Computed properties of EuPt3 (Pm-3m)

This crystal was derived from EuPd3 (Pm-3m) by replacing Pd by Pt.

Our DFT code relaxed the cell in PBEsol, with our DFT code's soft PAW datasets, plane waves to 420 eV, Gaussian smearing of 0.1 eV. A copy was also relaxed with the hybrid HSE06 (our DFT code) and PBEsol+U (VASP; U = 6 eV on Eu f).

Computing times, on virtual CPUs of a shared AMD EPYC server
Method | k-points | One run
PBEsol (our DFT code) | 9×9×9 | 20 s on 1 CPU
PBEsol+U (VASP) | 9×9×9 | not given
r2SCAN-L (VASP) | 9×9×9 | not given
r2SCAN (VASP) | 9×9×9 | not given
HISS (our DFT code) | 7×7×7 | 29 s on 6 CPUs
HSE06 (our DFT code) | 7×7×7 | 25 s on 6 CPUs
One run is the wall time to compute the 4-atom cell from scratch, at fixed geometry with those k-points, plus any analysis of its bands, orbitals and charges, which differs between methods.

PBEsol: Without U the 4f levels lie too near the Fermi level. HSE06: An open 4f shell can settle in one of several states, which need not be the lowest. PBEsol+U: An open 4f shell can settle in one of several states. HSE06 tends to make a metal's bands too wide and its moments too large, so a GGA is often nearer to measurement. The density of states is a broadened average over interpolated bands, and can be 20% or more from the value at the Fermi level itself. Bulk EuPt3 was computed with parallel spins. At its relaxed geometry under PBEsol, the lower of two antiparallel starts ends within 15 meV per magnetic atom, so the true order is left open. A review of the runs doubts the bulk modulus, shear modulus, formation energy and density of states from HISS (our DFT code) and HSE06 (our DFT code), as the run may have ended in a false, metastable or unconverged electronic or spin state.

data_EuPt3
_symmetry_space_group_name_H-M 'Pm-3m'
_symmetry_Int_Tables_number 221
_cell_length_a 4.098
_cell_length_b 4.098
_cell_length_c 4.098
_cell_angle_alpha 90
_cell_angle_beta 90
_cell_angle_gamma 90
loop_
_atom_site_label
_atom_site_fract_x
_atom_site_fract_y
_atom_site_fract_z
Pt1 0 0.5 0.5
Eu1 0 0 0

Property | PBEsol | HSE06 | PBEsol+U
Formation energy (eV/atom) | −0.640 | −0.518 | n/a
Spin moment per atom (μB) | 1.54 | 1.55 | 1.63
Volume per atom (Å³) | 17.20 | 17.90 | 17.42
Bulk modulus (GPa) | 177 | 70 | 167
Density of states at E_F (states/eV per atom) | 2.61 | 1.26 | 1.82
Shear modulus (GPa) | 66 | 48 | 61

It has no band gap in PBEsol, and the states at the Fermi level are mainly Eu f and Pt d. It has none in HISS or HSE06 either. The machine-learned potential SevenNet-0 disagrees on the shear modulus, giving 31 GPa.

At 0 K, PBEsol finds no imaginary vibration at the zone centre.